Relaxed structures: OsSi

One point defect at a time was put into strained OsSi: Si vacancy (4-fold site); Si-on-Os antisite (13-fold site). The perfect cell has 32 atoms. Its lattice was held, and the atoms relaxed.

OsSi (R3), under +1% of biaxial strain in the (111) plane, relaxed in PBEsol (VASP):
{"group": "R3", "cell": {"a": 6.774, "c": 8.186}, "sites": [["Os", "3a", 0, 0, 0.1255], ["Os", "9b", 0.084, 0.6675, 0.2921], ["Si", "3a", 0, 0, 0.836], ["Si", "9b", 0.109, 0.3901, 0.0541]]}

A neutral Si vacancy (4-fold site) in OsSi (R3), under +1% of biaxial strain in the (111) plane, 32-atom cell, spin-polarized, relaxed in PBEsol (VASP):
{"group": "R3", "cell": {"a": 13.548, "c": 8.186}, "sites": [["Os", "3a", 0, 0, 0.1357], ["Os", "9b", 0.0003, 0.4973, 0.1271], ["Os", "9b", 0.0018, 0.6292, 0.6292], ["Os", "9b", 0.0452, 0.2095, 0.958], ["Os", "9b", 0.1191, 0.0031, 0.6253], ["Os", "9b", 0.1674, 0.4564, 0.9598], ["Si", "9b", 0.0002, 0.5026, 0.838], ["Si", "9b", 0.0258, 0.3907, 0.3836], ["Si", "9b", 0.0269, 0.8123, 0.7274], ["Si", "9b", 0.0272, 0.8885, 0.3831], ["Si", "9b", 0.1879, 0.1353, 0.0447]]}

A neutral Si-on-Os antisite (13-fold site) in OsSi (R3), under +1% of biaxial strain in the (111) plane, 32-atom cell, spin-polarized, relaxed in PBEsol (VASP):
{"group": "R3", "cell": {"a": 13.548, "c": 8.186}, "sites": [["Os", "9b", 0.0012, 0.1251, 0.6216], ["Os", "9b", 0.0401, 0.7025, 0.9666], ["Os", "9b", 0.0499, 0.2067, 0.95], ["Os", "9b", 0.1641, 0.341, 0.4597], ["Os", "9b", 0.1784, 0.4743, 0.9439], ["Si", "3a", 0, 0, 0.1911], ["Si", "3a", 0, 0, 0.847], ["Si", "9b", 0.0197, 0.3896, 0.3845], ["Si", "9b", 0.0258, 0.8752, 0.4009], ["Si", "9b", 0.0295, 0.808, 0.727], ["Si", "9b", 0.1667, 0.3389, 0.1652], ["Si", "9b", 0.1897, 0.1385, 0.0346]]}
